Computed properties of Ti2RuFeO6 (R3)

This crystal was derived from Bi2RuFeO6 (R3; itself made from BiFeO3 by substitution) by replacing Bi by Ti.

Method
Structure relaxed by PBEsol in our DFT code. Also run on that structure: r2SCAN (VASP). Relaxed separately: the machine-learned potential PET-OMat-S.

Computing times, on virtual CPUs of a shared Intel Xeon (Granite Rapids) server
Method | k-points | One run
PBEsol (our DFT code) | 7×7×7 | 93 s on 1 CPU
r2SCAN (VASP) | 7×7×7 | not given
PET-OMat-S | n/a | under 1 s on 1 CPU
One run is the wall time to compute the 10-atom cell from scratch, at fixed geometry with those k-points, plus any analysis of its bands, orbitals and charges, which differs between methods.

The cell's proportions changed by 28% as it relaxed. The properties listed below are for a state with no moment on Fe.

Structure
The crystal is trigonal (R3). Its primitive cell in POSCAR format:
Ti2RuFeO6
1.0
2.3904 1.3801 4.8332
-2.3904 1.3801 4.8332
0 -2.7602 4.8332
O Fe Ru Ti
6 1 1 2
Direct
0.1097 0.7791 0.4508
0.7791 0.4508 0.1097
0.4508 0.1097 0.7791
0.6272 0.9314 0.2975
0.9314 0.2975 0.6272
0.2975 0.6272 0.9314
0.7048 0.7048 0.7048
0.2049 0.2049 0.2049
0.5228 0.5228 0.5228
0.0256 0.0256 0.0256

Properties
Band gap (eV): PBEsol gives 0.57, r2SCAN gives 0.85
Formation energy (eV/atom): PBEsol gives −2.176
Volume per atom (Å³): PBEsol gives 9.57, PET-OMat-S gives 10.61

In PBEsol the gap is nearly direct; the conduction edge is mainly Ti d.

Stability
At 0 K, PET-OMat-S finds it unstable against strain.